Relaxed structures: NaLuO2

In NaLuO2, every Lu atom was replaced by Sc, Cr, Y or La. Each began in the structure of NaLuO2, and the atoms and the lattice relaxed within its symmetry.

NaLuO2 (R-3m), relaxed in PBE+U (VASP):
{"group": "R-3m", "cell": {"a": 3.353, "c": 16.706}, "sites": [["Lu", "3b", 0, 0, 0.5], ["Na", "3a", 0, 0, 0], ["O", "6c", 0, 0, 0.2367]]}

NaScO2 (R-3m), relaxed in PBE (GPAW):
{"group": "R-3m", "cell": {"a": 3.177, "c": 16.415}, "sites": [["Na", "3a", 0, 0, 0], ["O", "6c", 0, 0, 0.2342], ["Sc", "3b", 0, 0, 0.5]]}

NaScO2 (R-3m), relaxed in PBE+U (VASP):
{"group": "R-3m", "cell": {"a": 3.184, "c": 16.42}, "sites": [["Na", "3a", 0, 0, 0], ["O", "6c", 0, 0, 0.2344], ["Sc", "3b", 0, 0, 0.5]]}

NaCrO2 (R-3m), spin-polarized, relaxed in PBE (GPAW):
{"group": "R-3m", "cell": {"a": 3.022, "c": 15.978}, "sites": [["Cr", "3b", 0, 0, 0.5], ["Na", "3a", 0, 0, 0], ["O", "6c", 0, 0, 0.2318]]}

NaCrO2 (R-3m), spin-polarized, relaxed in PBE+U (VASP):
{"group": "R-3m", "cell": {"a": 3.042, "c": 16.088}, "sites": [["Cr", "3b", 0, 0, 0.5], ["Na", "3a", 0, 0, 0], ["O", "6c", 0, 0, 0.2325]]}

NaYO2 (R-3m), relaxed in PBE (GPAW):
{"group": "R-3m", "cell": {"a": 3.416, "c": 16.727}, "sites": [["Na", "3a", 0, 0, 0], ["O", "6c", 0, 0, 0.2366], ["Y", "3b", 0, 0, 0.5]]}

NaYO2 (R-3m), relaxed in PBE+U (VASP):
{"group": "R-3m", "cell": {"a": 3.421, "c": 16.727}, "sites": [["Na", "3a", 0, 0, 0], ["O", "6c", 0, 0, 0.2368], ["Y", "3b", 0, 0, 0.5]]}

NaLaO2 (R-3m), relaxed in PBE (GPAW):
{"group": "R-3m", "cell": {"a": 3.684, "c": 16.888}, "sites": [["La", "3b", 0, 0, 0.5], ["Na", "3a", 0, 0, 0], ["O", "6c", 0, 0, 0.2388]]}

NaLaO2 (R-3m), relaxed in PBE+U (VASP):
{"group": "R-3m", "cell": {"a": 3.678, "c": 16.859}, "sites": [["La", "3b", 0, 0, 0.5], ["Na", "3a", 0, 0, 0], ["O", "6c", 0, 0, 0.2388]]}

NaLaO2 (R-3m), relaxed in PBEsol (CP2K):
{"group": "R-3m", "cell": {"a": 3.664, "c": 16.677}, "sites": [["La", "3b", 0, 0, 0.5], ["Na", "3a", 0, 0, 0], ["O", "6c", 0, 0, 0.2391]]}

NaScO2 (R-3m), held on the lattice of NaLuO2, relaxed in PBE (GPAW):
{"group": "R-3m", "cell": {"a": 3.349, "c": 16.704}, "sites": [["Na", "3a", 0, 0, 0], ["O", "6c", 0, 0, 0.2309], ["Sc", "3b", 0, 0, 0.5]]}

NaScO2 (R-3m), held on the lattice of NaLuO2, relaxed in PBE+U (VASP):
{"group": "R-3m", "cell": {"a": 3.353, "c": 16.705}, "sites": [["Na", "3a", 0, 0, 0], ["O", "6c", 0, 0, 0.2312], ["Sc", "3b", 0, 0, 0.5]]}

NaScO2 (R-3m), held on the lattice of NaLuO2, relaxed in PBEsol (CP2K):
{"group": "R-3m", "cell": {"a": 3.308, "c": 16.473}, "sites": [["Na", "3a", 0, 0, 0], ["O", "6c", 0, 0, 0.2313], ["Sc", "3b", 0, 0, 0.5]]}
